RbHgAlF6 (P312)

RbHgAlF6 was derived from RbHgGaF6 (P312) by replacing Ga by Al.

How was it computed?
HSE06: hybrid DFT (our DFT code), gave the structure
r2SCAN: meta-GGA DFT (our DFT code), relaxed for itself
HISS+SOC: hybrid DFT (our DFT code), relaxed for itself
SevenNet-0: machine-learned potential, relaxed for itself

Computing times, on virtual CPUs of a shared AMD EPYC server
Method | k-points | One run
HSE06 (our DFT code) | 5×5×4 | 94 s on 2 CPUs
r2SCAN (our DFT code) | 5×5×4 | 54 s on 1 CPU
SCAN (VASP) | 5×5×4 | not given
HISS+SOC (our DFT code) | 3×3×3 | 4.6 min on 2 CPUs
SevenNet-0 | n/a | under 1 s on 1 CPU
One run is the wall time to compute the 9-atom cell from scratch, at fixed geometry with those k-points, plus any analysis of its bands, orbitals and charges, which differs between methods. Semilocal runs correct the energies, forces and stresses of HISS+SOC (our DFT code) for a coarse k-mesh, and a single run's time leaves them out.

HISS is a doubly range-separated hybrid on PBE, with exact exchange only at middle range.

What does the calculation predict?
Property | HSE06 | r2SCAN | HISS+SOC | SevenNet-0
Band gap (eV) | 5.27 | 3.86 | 6.13 | n/a
Formation energy (eV/atom) | −2.834 | −2.937 | n/a | −2.682
Volume per atom (Å³) | 17.91 | 17.55 | 17.67 | 18.44
Bulk modulus (GPa) | n/a | n/a | 33 | 26
Harmonic-mean electron mass (m_e) | n/a | 0.842 | 0.808 | n/a
Shear modulus (GPa) | n/a | n/a | 12 | 11
Debye temperature from elasticity (K) | n/a | n/a | 212 | 202
Highest TO phonon at Γ (cm⁻¹) | 553 | 561 | 566 | 525

In HSE06 the gap is nearly direct.

What is known of its stability?
At 0 K, HSE06 finds no imaginary vibration at the zone centre.

Where are the atoms?
The crystal is trigonal, P312 (No. 149), with a = 5.652 Å, c = 5.826 Å. Its sites are F 6l (0.6528, 0.0628, 0.321); Al 1f (2/3, 1/3, 1/2); Rb 1a (0, 0, 0); Hg 1d (1/3, 2/3, 1/2). Rb has 6 F at 2.86 Å; Al has 6 F at 1.82 Å; Hg has 6 F at 2.31 Å.